Relaxed structures: ZrTiO4

Films of ZrTiO4 were cut with (001) or (010) faces. Each has the bulk's composition, and bare surfaces. Indices refer to the conventional cell of the ordered crystal (P2/c). On the tetragonal axes of the simpler crystal in which Ti and Zr aren't told apart, (001) is of the type {001} and (010) is of the type {110}. The in-plane lattice was held at the bulk's, and all atoms relaxed.

The (010) surface of ZrTiO4 (P2/c), 11.0 Å film, relaxed in PBE (CP2K):
24
Lattice="5.8274 0.0218 0 -2.5676 4.8772 0 0 0 22.5299" pbc="T T F"
O 1.394 1.379 6.363
O -1.048 3.509 6.363
Zr 3.087 2.455 6.702
Ti 1.457 0.005 7.597
O 3.406 0.97 7.867
O 2.768 3.94 7.867
O 0.347 0.934 9.078
O -0.001 3.954 9.078
Ti 4.371 0.016 9.307
Zr 0.173 2.444 10.421
O 4.144 1.419 10.565
O 2.03 3.491 10.565
O 1.23 1.408 11.965
O -0.884 3.48 11.965
Zr 3.087 2.455 12.109
Ti 1.457 0.005 13.223
O 3.261 0.945 13.452
O 2.912 3.965 13.452
O 0.492 0.959 14.663
O -0.146 3.929 14.663
Ti 4.371 0.016 14.933
Zr 0.173 2.444 15.827
O 4.308 1.39 16.166
O 1.866 3.52 16.166
